Relaxed structures: LiO

In LiO, one Li atom in 36 (site 1 of 2) was replaced by Na, Ca or Fe. All runs used one cell of 72 atoms, in which the atoms and the lattice relaxed.

Na substituting for Li (site 1 of 2) in LiO (P63/mmc), 1 in 36, relaxed in r2SCAN:
{"group": "R-3m", "cell": {"a": 9.374, "c": 22.973}, "sites": [["Li", "3b", 0, 0, 0.5], ["Li", "6c", 0, 0, 0.1685], ["Li", "6c", 0, 0, 0.3334], ["Li", "18f", 0, 0.3357, 0], ["Li", "18g", 0, 0.3312, 0.5], ["Li", "18h", 0.1097, 0.2195, 0.583], ["Li", "18h", 0.1102, 0.5551, 0.5812], ["Li", "18h", 0.1107, 0.5554, 0.9169], ["Na", "3a", 0, 0, 0], ["O", "18h", 0.1033, 0.5517, 0.72], ["O", "18h", 0.1096, 0.5548, 0.7862], ["O", "18h", 0.1107, 0.5554, 0.3826], ["O", "18h", 0.1109, 0.2218, 0.3831], ["O", "18h", 0.111, 0.222, 0.7825], ["O", "18h", 0.111, 0.5555, 0.1164]]}

Na substituting for Li (site 1 of 2) in LiO (P63/mmc), 1 in 36, relaxed in PBEsol:
{"group": "R-3m", "cell": {"a": 9.409, "c": 22.886}, "sites": [["Li", "3b", 0, 0, 0.5], ["Li", "6c", 0, 0, 0.1686], ["Li", "6c", 0, 0, 0.3333], ["Li", "18f", 0, 0.3357, 0], ["Li", "18g", 0, 0.3309, 0.5], ["Li", "18h", 0.1097, 0.2193, 0.5831], ["Li", "18h", 0.1102, 0.5551, 0.581], ["Li", "18h", 0.1107, 0.5553, 0.9169], ["Na", "3a", 0, 0, 0], ["O", "18h", 0.1031, 0.5515, 0.7202], ["O", "18h", 0.1096, 0.5548, 0.7864], ["O", "18h", 0.1107, 0.5554, 0.3825], ["O", "18h", 0.1109, 0.2217, 0.3831], ["O", "18h", 0.111, 0.2219, 0.7825], ["O", "18h", 0.111, 0.5555, 0.1164]]}

Na substituting for Li (site 1 of 2) in LiO (P63/mmc), 1 in 36, relaxed in r2SCAN+rVV10:
{"group": "R-3m", "cell": {"a": 9.341, "c": 22.87}, "sites": [["Li", "3b", 0, 0, 0.5], ["Li", "6c", 0, 0, 0.1684], ["Li", "6c", 0, 0, 0.3334], ["Li", "18f", 0, 0.3355, 0], ["Li", "18g", 0, 0.3313, 0.5], ["Li", "18h", 0.1097, 0.2194, 0.583], ["Li", "18h", 0.1103, 0.5552, 0.5812], ["Li", "18h", 0.1107, 0.5554, 0.9169], ["Na", "3a", 0, 0, 0], ["O", "18h", 0.1032, 0.5516, 0.7198], ["O", "18h", 0.1096, 0.5548, 0.7863], ["O", "18h", 0.1107, 0.5553, 0.3825], ["O", "18h", 0.1109, 0.2218, 0.383], ["O", "18h", 0.111, 0.222, 0.7827], ["O", "18h", 0.111, 0.5555, 0.1166]]}

Na substituting for Li (site 1 of 2) in LiO (P63/mmc), 1 in 36, relaxed in HSE06:
{"group": "R-3m", "cell": {"a": 9.391, "c": 23.025}, "sites": [["Li", "3b", 0, 0, 0.5], ["Li", "6c", 0, 0, 0.1686], ["Li", "6c", 0, 0, 0.3333], ["Li", "18f", 0, 0.3362, 0], ["Li", "18g", 0, 0.3307, 0.5], ["Li", "18h", 0.1098, 0.2196, 0.5831], ["Li", "18h", 0.1102, 0.5551, 0.581], ["Li", "18h", 0.1108, 0.5554, 0.9168], ["Na", "3a", 0, 0, 0], ["O", "18h", 0.1036, 0.5518, 0.7209], ["O", "18h", 0.1096, 0.5548, 0.7857], ["O", "18h", 0.1107, 0.5554, 0.3832], ["O", "18h", 0.1109, 0.2219, 0.3839], ["O", "18h", 0.111, 0.2219, 0.7816], ["O", "18h", 0.1111, 0.2222, 0.4489]]}

Ca substituting for Li (site 1 of 2) in LiO (P63/mmc), 1 in 36, relaxed in r2SCAN:
{"group": "R-3m", "cell": {"a": 9.388, "c": 23.304}, "sites": [["Ca", "3a", 0, 0, 0], ["Li", "3b", 0, 0, 0.5], ["Li", "6c", 0, 0, 0.1704], ["Li", "6c", 0, 0, 0.3334], ["Li", "18f", 0, 0.34, 0], ["Li", "18g", 0, 0.328, 0.5], ["Li", "18h", 0.1063, 0.5532, 0.5771], ["Li", "18h", 0.1101, 0.2202, 0.583], ["Li", "18h", 0.111, 0.5555, 0.9166], ["O", "18h", 0.1037, 0.5518, 0.7203], ["O", "18h", 0.1099, 0.555, 0.3824], ["O", "18h", 0.11, 0.22, 0.7821], ["O", "18h", 0.1103, 0.5552, 0.7889], ["O", "18h", 0.1106, 0.2212, 0.3833], ["O", "18h", 0.111, 0.222, 0.4492]]}

Ca substituting for Li (site 1 of 2) in LiO (P63/mmc), 1 in 36, relaxed in PBEsol:
{"group": "R-3m", "cell": {"a": 9.416, "c": 23.195}, "sites": [["Ca", "3a", 0, 0, 0], ["Li", "3b", 0, 0, 0.5], ["Li", "6c", 0, 0, 0.1704], ["Li", "6c", 0, 0, 0.3333], ["Li", "18f", 0, 0.3396, 0], ["Li", "18g", 0, 0.3278, 0.5], ["Li", "18h", 0.1063, 0.5532, 0.5769], ["Li", "18h", 0.1102, 0.2204, 0.5831], ["Li", "18h", 0.1111, 0.5555, 0.9166], ["O", "18h", 0.1045, 0.5522, 0.7203], ["O", "18h", 0.11, 0.555, 0.3823], ["O", "18h", 0.11, 0.22, 0.7822], ["O", "18h", 0.1104, 0.5552, 0.7889], ["O", "18h", 0.1106, 0.2212, 0.3833], ["O", "18h", 0.111, 0.222, 0.4492]]}

Ca substituting for Li (site 1 of 2) in LiO (P63/mmc), 1 in 36, relaxed in r2SCAN+rVV10:
{"group": "R-3m", "cell": {"a": 9.355, "c": 23.204}, "sites": [["Ca", "3a", 0, 0, 0], ["Li", "3b", 0, 0, 0.5], ["Li", "6c", 0, 0, 0.1704], ["Li", "6c", 0, 0, 0.3335], ["Li", "18f", 0, 0.3399, 0], ["Li", "18g", 0, 0.3283, 0.5], ["Li", "18h", 0.1064, 0.5532, 0.5771], ["Li", "18h", 0.11, 0.22, 0.5829], ["Li", "18h", 0.111, 0.5555, 0.9167], ["O", "18h", 0.1033, 0.5517, 0.7202], ["O", "18h", 0.1098, 0.5549, 0.3823], ["O", "18h", 0.11, 0.2201, 0.7824], ["O", "18h", 0.1104, 0.5552, 0.789], ["O", "18h", 0.1106, 0.2212, 0.3832], ["O", "18h", 0.111, 0.2221, 0.4494]]}

Ca substituting for Li (site 1 of 2) in LiO (P63/mmc), 1 in 36, relaxed in HSE06:
{"group": "R-3m", "cell": {"a": 9.405, "c": 23.383}, "sites": [["Ca", "3a", 0, 0, 0], ["Li", "3b", 0, 0, 0.5], ["Li", "6c", 0, 0, 0.1707], ["Li", "6c", 0, 0, 0.3332], ["Li", "18f", 0, 0.3412, 0], ["Li", "18g", 0, 0.3272, 0.5], ["Li", "18h", 0.1061, 0.553, 0.5769], ["Li", "18h", 0.1102, 0.2205, 0.5832], ["Li", "18h", 0.1111, 0.2221, 0.2499], ["O", "18h", 0.1053, 0.5526, 0.7217], ["O", "18h", 0.1099, 0.2199, 0.781], ["O", "18h", 0.1101, 0.5551, 0.3829], ["O", "18h", 0.1103, 0.5551, 0.7882], ["O", "18h", 0.1107, 0.2214, 0.3841], ["O", "18h", 0.1109, 0.2218, 0.4483]]}

Fe substituting for Li (site 1 of 2) in LiO (P63/mmc), 1 in 36, spin-polarized, relaxed in r2SCAN:
{"group": "R-3m", "cell": {"a": 9.311, "c": 23.063}, "sites": [["Fe", "3a", 0, 0, 0], ["Li", "3b", 0, 0, 0.5], ["Li", "6c", 0, 0, 0.1681], ["Li", "6c", 0, 0, 0.3339], ["Li", "18f", 0, 0.3336, 0], ["Li", "18g", 0, 0.3317, 0.5], ["Li", "18h", 0.1077, 0.5538, 0.2495], ["Li", "18h", 0.1096, 0.5548, 0.5797], ["Li", "18h", 0.111, 0.5555, 0.9165], ["O", "18h", 0.1062, 0.2124, 0.0473], ["O", "18h", 0.1101, 0.555, 0.3831], ["O", "18h", 0.1106, 0.2213, 0.7828], ["O", "18h", 0.1107, 0.2214, 0.4496], ["O", "18h", 0.1108, 0.2217, 0.3833], ["O", "18h", 0.1109, 0.5555, 0.7867]]}

Fe substituting for Li (site 1 of 2) in LiO (P63/mmc), 1 in 36, spin-polarized, relaxed in PBEsol:
{"group": "R-3m", "cell": {"a": 9.331, "c": 22.956}, "sites": [["Fe", "3a", 0, 0, 0], ["Li", "3b", 0, 0, 0.5], ["Li", "6c", 0, 0, 0.1679], ["Li", "6c", 0, 0, 0.334], ["Li", "18f", 0, 0.3323, 0], ["Li", "18g", 0, 0.3324, 0.5], ["Li", "18h", 0.1073, 0.5536, 0.2491], ["Li", "18h", 0.1104, 0.5552, 0.5797], ["Li", "18h", 0.1111, 0.5555, 0.9164], ["O", "18h", 0.1036, 0.2073, 0.0462], ["O", "18h", 0.1098, 0.5549, 0.3831], ["O", "18h", 0.1105, 0.5552, 0.7867], ["O", "18h", 0.1105, 0.2211, 0.4497], ["O", "18h", 0.1107, 0.2215, 0.7827], ["O", "18h", 0.1108, 0.2216, 0.3834]]}

Fe substituting for Li (site 1 of 2) in LiO (P63/mmc), 1 in 36, spin-polarized, relaxed in r2SCAN+rVV10:
{"group": "R-3m", "cell": {"a": 9.277, "c": 22.97}, "sites": [["Fe", "3a", 0, 0, 0], ["Li", "3b", 0, 0, 0.5], ["Li", "6c", 0, 0, 0.1682], ["Li", "6c", 0, 0, 0.3339], ["Li", "18f", 0, 0.3337, 0], ["Li", "18g", 0, 0.3317, 0.5], ["Li", "18h", 0.1077, 0.5538, 0.2495], ["Li", "18h", 0.1097, 0.5548, 0.5796], ["Li", "18h", 0.111, 0.5555, 0.9165], ["O", "18h", 0.1064, 0.2128, 0.0473], ["O", "18h", 0.1099, 0.555, 0.383], ["O", "18h", 0.1106, 0.2213, 0.7829], ["O", "18h", 0.1107, 0.2214, 0.4497], ["O", "18h", 0.1108, 0.2216, 0.3832], ["O", "18h", 0.1109, 0.5554, 0.787]]}
